Relaxed structures: WS2

A uniaxial stress strained WS2 along [1-100]. Positive strain is tensile. The atoms and the rest of the lattice relaxed, so that the only stress is the imposed one.

WS2 (P63/mmc), -1.5% uniaxial strain along [1-100], relaxed in PBE+D3(BJ) (VASP):
{"group": "Cmcm", "cell": {"a": 3.164, "b": 5.381, "c": 12.153}, "sites": [["S", "8f", 0, 0.3319, 0.1199], ["W", "4c", 0, 0.3336, 0.75]]}

WS2 (P63/mmc), -0.75% uniaxial strain along [1-100], relaxed in PBE+D3(BJ) (VASP):
{"group": "Cmcm", "cell": {"a": 3.159, "b": 5.422, "c": 12.142}, "sites": [["S", "8f", 0, 0.3326, 0.12], ["W", "4c", 0, 0.3335, 0.75]]}

WS2 (P63/mmc), +0.75% uniaxial strain along [1-100], relaxed in PBE+D3(BJ) (VASP):
{"group": "Cmcm", "cell": {"a": 3.149, "b": 5.504, "c": 12.118}, "sites": [["S", "8f", 0, 0.3341, 0.6203], ["W", "4c", 0, 0.3331, 0.25]]}

WS2 (P63/mmc), +1.5% uniaxial strain along [1-100], relaxed in PBE+D3(BJ) (VASP):
{"group": "Cmcm", "cell": {"a": 3.144, "b": 5.545, "c": 12.106}, "sites": [["S", "8f", 0, 0.3347, 0.6205], ["W", "4c", 0, 0.333, 0.25]]}

WS2 (P63/mmc), +1.5% uniaxial strain along [1-100], relaxed in LDA (GPAW):
{"group": "Cmcm", "cell": {"a": 3.114, "b": 5.491, "c": 12.098}, "sites": [["S", "8f", 0, 0.3345, 0.6216], ["W", "4c", 0, 0.3332, 0.25]]}

WS2 (P63/mmc), +1.5% uniaxial strain along [1-100], other dimensions held, relaxed in PBE+D3(BJ) (VASP):
{"group": "Cmcm", "cell": {"a": 3.154, "b": 5.545, "c": 12.131}, "sites": [["S", "8f", 0, 0.3344, 0.6209], ["W", "4c", 0, 0.3331, 0.25]]}
